HfZrTiSe5S (Cm)

This crystal was derived from HfZrTiS6 (Cm; itself made from HfS2 by substitution) by replacing 83.3% of the S by Se in an ordered pattern.

Method
Structure relaxed by r2SCAN+D3(BJ) in our DFT code. Relaxed separately: the hybrid HSE06+D3(BJ) (our DFT code) and rVV10 (our DFT code).

Computing times, on virtual CPUs of a shared AMD EPYC server
Method | k-points | One run
r2SCAN+D3(BJ) (our DFT code) | 9×9×4 | 4 min on 1 CPU
rVV10 (our DFT code) | 9×9×4 | 2.6 min on 1 CPU
OFR2 (VASP) | 9×9×4 | not given
HSE06+D3(BJ) (our DFT code) | 4×4×2 | 83 s on 2 CPUs
One run is the wall time to compute the 9-atom cell from scratch, at fixed geometry with those k-points, plus any analysis of its bands, orbitals and charges, which differs between methods. Semilocal runs correct the energies, forces and stresses of HSE06+D3(BJ) (our DFT code) for a coarse k-mesh, and a single run's time leaves them out.

The formation energy's elemental references include the S8 molecule. HSE06+D3(BJ) (our DFT code): In tests on layered crystals, this functional made a layer's own lattice about 1% too small, and put the layers about 3% too close. The HSE06+D3(BJ) k-mesh is coarse, which can put its gap about 0.05 eV off.

Structure
data_HfZrTiSe5S
_symmetry_space_group_name_H-M 'Cm'
_symmetry_Int_Tables_number 8
_cell_length_a 13.846
_cell_length_b 3.678
_cell_length_c 8.808
_cell_angle_alpha 90
_cell_angle_beta 106.41
_cell_angle_gamma 90
loop_
_atom_site_label
_atom_site_fract_x
_atom_site_fract_y
_atom_site_fract_z
Se1 0.3138 0 0.3705
Se2 0.0251 0 0.3051
S1 0.9574 0 0.6942
Se3 0.7 0 0.6479
Se4 0.6412 0 0.0198
Se5 0.3582 0 0.9675
Ti1 0.3361 0 0.668
Zr1 0.669 0 0.337
Hf1 0.9992 0 0.9901

Properties
Method | Band gap (eV) | Formation energy (eV/atom) | Volume per atom (Å³)
r2SCAN+D3(BJ) | 0.30 | −1.509 | 23.90
HSE06+D3(BJ) | 0.47 | −1.484 | 22.39
rVV10 | 0.04 | −1.271 | 24.45

In r2SCAN+D3(BJ) the gap is indirect; the valence edge is mainly Se p. r2SCAN in our DFT code has no result, as its electronic state failed the program's own checks.

Stability
At 0 K, r2SCAN+D3(BJ) finds no imaginary vibration at the zone centre, though rVV10 finds it unstable, with imaginary vibration at the zone centre (down to 39i cm⁻¹).